Crystal record: WRu2Cu (P4/mmm)

WRu2Cu was built from WPt2Cu (P4/mmm) by replacing Pt by Ru.

Structure relaxed by PBEsol in our DFT code.

Computing times, on virtual CPUs of a shared AMD EPYC server
Method | k-points | One run
PBEsol (our DFT code) | 13×13×5 | 19 s on 1 CPU
r2SCAN (our DFT code) | 13×13×5 | 36 s on 1 CPU
mBEEF (VASP) | 13×13×5 | not given
HSE06 (our DFT code) | 11×11×4 | 58 s on 2 CPUs
RPA@r2SCAN (VASP) | n/a | not given
One run is the wall time to compute the 4-atom cell from scratch, at fixed geometry with those k-points, plus any analysis of its bands, orbitals and charges, which differs between methods. The RPA's time for a cell covers about twenty starts of its program, on the primitive cell and several k-meshes, which count as one run.

A machine-learned potential finds that this structure, once disturbed, distorts and gains at least 111 meV per atom. The plasma energy is the unscreened one, from the bands' slopes on the Fermi surface, which was sampled on a fine grid of its own, and not on the k-mesh. It is not the plasmon's energy, which is shifted by transitions between bands. Among metals that have been measured, Drude fits to optical data mostly come within 10% of such values for simple and noble metals. They are up to about 40% lower for transition metals and their compounds, and lower still for strongly correlated ones. The mean over directions is a root mean square. Spin-orbit coupling can matter with W: in tests on metals with 5d elements, it lowered the plasma energy by 5% typically and 17% at most. The product ρλ of resistivity and mean free path follows from the Fermi surface alone, which was sampled on a fine grid of its own, and not on the k-mesh. It assumes one mean free path λ for all electrons, and gives neither ρ nor λ by itself. The smaller it is, the less resistivity a thin film's or wire's surfaces add. As a guide to real films it is rough: among metals that have been measured, fits to resistivity against thickness match it for some, and are larger for most, at times tenfold. The mean over directions is a harmonic one, and can be far from the value in any one direction: here the values in the basal plane and along c differ by a factor of up to 1.6. Spin-orbit coupling can matter with W: in tests on W and Pt, it raised ρλ by 10 to 25%.

data_WRu2Cu
_symmetry_space_group_name_H-M 'P4/mmm'
_symmetry_Int_Tables_number 123
_cell_length_a 2.755
_cell_length_b 2.755
_cell_length_c 7.16
_cell_angle_alpha 90
_cell_angle_beta 90
_cell_angle_gamma 90
loop_
_atom_site_label
_atom_site_fract_x
_atom_site_fract_y
_atom_site_fract_z
Cu1 0 0 0.5
W1 0 0 0
Ru1 0.5 0.5 0.2594

Method | Formation energy (eV/atom) | Volume per atom (Å³) | Drude plasma energy (mean over directions), in eV | Resistivity times mean free path, ρλ (mean over directions), in 10⁻¹⁶ Ω m²
PBEsol | 0.225 | 13.59 | 6.52 | 5.51

It has no band gap in PBEsol, and the states at the Fermi level are mainly Ru d. It has none in HSE06 either. The machine-learned potential SevenNet-l3i5 has no result, as it relaxes the crystal to another structure.

At 0 K, PBEsol finds no imaginary vibration at the zone centre. In PBEsol it is unstable against its elements. The RPA's numerical error is about 5 meV per atom in a crystal with a clear gap and 15 in one without, or at times three times that, so it doesn't resolve smaller differences. In RPA@r2SCAN (VASP), at the PBEsol geometry and so with some strain energy, this crystal's formation energy from the elements is 0.245 eV/atom.